Relaxed structures: UFe5Si3

One point defect at a time was put into UFe5Si3: Fe vacancy (14-fold site); Fe-on-U antisite; C interstitial. The perfect cell has 36 atoms. In each cell the atoms and the lattice relaxed.

UFe5Si3 (P4/mmm), spin-polarized, relaxed in PBEsol (doubtful):
{"group": "P4/mmm", "cell": {"a": 3.869, "c": 7.465}, "sites": [["Fe", "1d", 0.5, 0.5, 0.5], ["Fe", "4i", 0, 0.5, 0.3123], ["Si", "1b", 0, 0, 0.5], ["Si", "2h", 0.5, 0.5, 0.1576], ["U", "1a", 0, 0, 0]]}

A neutral Fe vacancy (14-fold site) in UFe5Si3 (P4/mmm), 36-atom cell, spin-polarized, relaxed in PBEsol (doubtful):
{"group": "I4/mmm", "cell": {"a": 7.723, "c": 14.789}, "sites": [["Fe", "2a", 0, 0, 0], ["Fe", "4c", 0, 0.5, 0], ["Fe", "16n", 0, 0.2489, 0.0936], ["Fe", "16n", 0, 0.2495, 0.4058], ["Si", "4e", 0, 0, 0.1728], ["Si", "4e", 0, 0, 0.3318], ["Si", "8g", 0, 0.5, 0.1702], ["Si", "8h", 0.2471, 0.2471, 0.5], ["U", "8f", 0.25, 0.25, 0.25]]}
